Crystal record: In5P2As3 (I-4m2)

The starting structure is that of InAs (F-43m), with 2/5 of the As replaced by P in one ordered arrangement.

How was it computed?
Our DFT code relaxed the cell in r2SCAN, with our DFT code's soft PAW datasets, plane waves to 500 eV, Gaussian smearing of 0.02 eV. That geometry also served for the hybrid HSE06 (VASP).

Computing times, on virtual CPUs of a shared AMD EPYC server
Method | k-points | One run
r2SCAN (our DFT code) | 6×6×6 | 1.8 min on 1 CPU
r2SCAN+D3(BJ) (our DFT code) | 6×6×6 | 66 s on 1 CPU
N12-SX (VASP) | 3×3×3 | not given
HSE06 (VASP) | 3×3×3 | not given
One run is the wall time to compute the 10-atom cell from scratch, at fixed geometry with those k-points, plus any analysis of its bands, orbitals and charges, which differs between methods.

The formation energy's elemental references include orthorhombic P. For the thermal conductivity, force constants were fitted to randomly displaced supercells, with k-meshes of their own, for the phonons' Boltzmann equation with three-phonon, four-phonon and isotope scattering. The crystal is perfect, ordered and at its 0 K volume, and conduction and scattering by electrons are left out. With r2SCAN or PBEsol, half of about 90 measured crystals came within a fifth and nine in ten within a factor of 2, not counting the softest and most anharmonic, for which no value is given. Where a gap was too narrow for Born charges, long-range dipole forces are left out, which in tests changed a value by up to about 10%. A random alloy can conduct several times less than an ordered one, and tens of times less if its masses differ widely. A learned potential lacks long-range dipole forces, and is typically 10 to 25% from DFT.

Where are the atoms?
{"space_group": "I-4m2 (No. 119)", "abc_angstrom": [4.265, 4.265, 30.09], "angles": [90, 90, 90], "sites": [["P", "4e", 0, 0, 0.298], ["As", "4e", 0, 0, 0.1027], ["As", "2b", 0, 0, 0.5], ["In", "4f", 0, 0.5, 0.154], ["In", "4f", 0.5, 0, 0.0514], ["In", "2d", 0.5, 0, 0.25]]}

What is known of its stability?
At 0 K, r2SCAN finds no imaginary vibration at the zone centre.

What does the calculation predict?
Method | Band gap (eV) | Formation energy (eV/atom) | Volume per atom (Å³) | Mean lattice thermal conductivity at 300 K (W/(m K))
r2SCAN | 0.42 | −0.380 | 27.37 | 22.9
HSE06 | 0.74 | n/a | n/a | n/a

In r2SCAN the valence edge is mainly As p and P p; the conduction edge is mainly In s and As s. Local-orbital PBEsol+D3(BJ) in the program SIESTA disagrees on the formation energy, giving −0.131 eV/atom. VdW-DF2 in the program VASP disagrees on the volume per atom, giving 30.81 Å³.

What has been measured?
The measured band gap is 0.794 eV at 77 K (Liu et al., 2014; on samples of about this composition whose sites are disordered), while HSE06 gives 0.74 eV.